Zn6S2Se3Te (Cm)

The starting structure is that of Zn2SSe (R3m), with 1/3 of the S replaced by Te in one ordered arrangement.

Structure relaxed by PBEsol in the program VASP. Also run on that structure: the hybrid HSE06@PBE (GPAW) and LDA (GPAW). Relaxed separately: the machine-learned potential PET-OMat-S.

Computing times, on virtual CPUs of a shared server
Method | k-points | One run
PBEsol (VASP) | 6×6×6 | not given
LDA (GPAW) | 6×6×6 | 11 min on 8 CPUs
HSE06@PBE (GPAW) | 4×4×4 | 36 min on 8 CPUs
PET-OMat-S | n/a | under 1 s on 1 CPU
One run is the wall time to compute the 12-atom cell from scratch, at fixed geometry with those k-points, plus any analysis of its bands, orbitals and charges, which differs between methods.

Spin-orbit coupling is left out of the properties listed below, though the crystal holds Te. The formation energy's elemental references include the S8 molecule.

The crystal is monoclinic (Cm). Its primitive cell in POSCAR format:
Zn6S2Se3Te
1.0
-3.9779 0 0
1.989 -6.5802 0
1.989 -1.8325 10.1471
S Zn Se Te
2 6 3 1
Direct
0.8304 0.6285 0.0323
0.1688 0.6177 0.7198
0.9933 0.9888 0.9978
0.3275 0.5108 0.1442
0.6787 0.0269 0.3306
0.0075 0.4916 0.5233
0.3248 0.9782 0.6714
0.669 0.5045 0.8336
0.1678 0.136 0.1995
0.833 0.1163 0.5496
0.4989 0.1236 0.8742
0.5004 0.627 0.3738

At 0 K, PET-OMat-S finds no imaginary vibration in a supercell of 48 atoms.

Property | Method and value
Band gap (eV) | PBEsol gives 1.06, HSE06@PBE gives 2.04, LDA gives 0.95
Formation energy (eV/atom) | PBEsol gives −0.650, PET-OMat-S gives −0.688
Volume per atom (Å³) | PBEsol gives 22.13, PET-OMat-S gives 23.33
Bulk modulus (GPa) | PET-OMat-S gives 56
Harmonic-mean electron mass (m_e) | PBEsol gives 0.109

In PBEsol the gap is direct. The force field Stillinger-Weber disagrees on the bulk modulus, giving 81 GPa.